Computed properties of PbCd4SeTe4 (I4/mmm)

PbCd4SeTe4 was built from PbSn4SeTe4 (I4/mmm; itself made from PbSn4Te5 by substitution) by replacing Sn by Cd.

How was it computed?
Structure relaxed by r2SCAN in our DFT code. Relaxed separately: PBEsol (our DFT code) and the machine-learned potential PET-MAD-S 1.6.

Computing times, on virtual CPUs of a shared AMD EPYC server
Method | k-points | One run
r2SCAN (our DFT code) | 7×7×7 | 1.8 min on 1 CPU
r2SCAN (VASP) | 7×7×7 | not given
PBEsol (our DFT code) | 7×7×7 | 64 s on 1 CPU
SCAN (VASP) | 7×7×7 | not given
HLE17 (VASP) | 7×7×7 | not given
HISS (our DFT code) | 7×7×7 | 58 s on 16 CPUs
HSE06 (our DFT code) | 7×7×7 | 53 s on 16 CPUs
PET-MAD-S 1.6 | n/a | under 1 s on 1 CPU
One run is the wall time to compute the 10-atom cell from scratch, at fixed geometry with those k-points, plus any analysis of its bands, orbitals and charges, which differs between methods.

A machine-learned potential finds that this structure, once disturbed, distorts and gains at least 83 meV per atom. The density of states is a broadened average over interpolated bands, and can be 20% or more from the value at the Fermi level itself.

Where are the atoms?
The crystal is tetragonal (I4/mmm). Its primitive cell in extended XYZ format, in Å:
10
Lattice="0 -4.3057 0 -4.3057 0 0 2.1528 -2.1528 -15.294" pbc="T T T"
Se -2.153 -2.153 0
Cd -2.153 -2.153 -2.938
Cd 0 -4.306 -6.194
Cd -2.153 -2.153 -9.1
Cd 0 -4.306 -12.356
Te -2.153 -2.153 -12.131
Te 0 -4.306 -3.163
Te -2.153 -2.153 -6.107
Te 0 -4.306 -9.187
Pb 0 0 0

What does the calculation predict?
Property | Method and value
Formation energy (eV/atom) | r2SCAN gives −0.453, PBEsol gives −0.313, PET-MAD-S 1.6 gives −0.470
Volume per atom (Å³) | r2SCAN gives 28.35, PBEsol gives 27.23, PET-MAD-S 1.6 gives 28.44
Bulk modulus (GPa) | PBEsol gives 54, PET-MAD-S 1.6 gives 49
Density of states at E_F (states/eV per atom) | r2SCAN gives 0.30, PBEsol gives 0.35

It has no band gap in r2SCAN, and the states at the Fermi level are mainly Te p. It has none in HISS or HSE06 either.

What is known of its stability?
At 0 K, r2SCAN finds no imaginary vibration at the zone centre.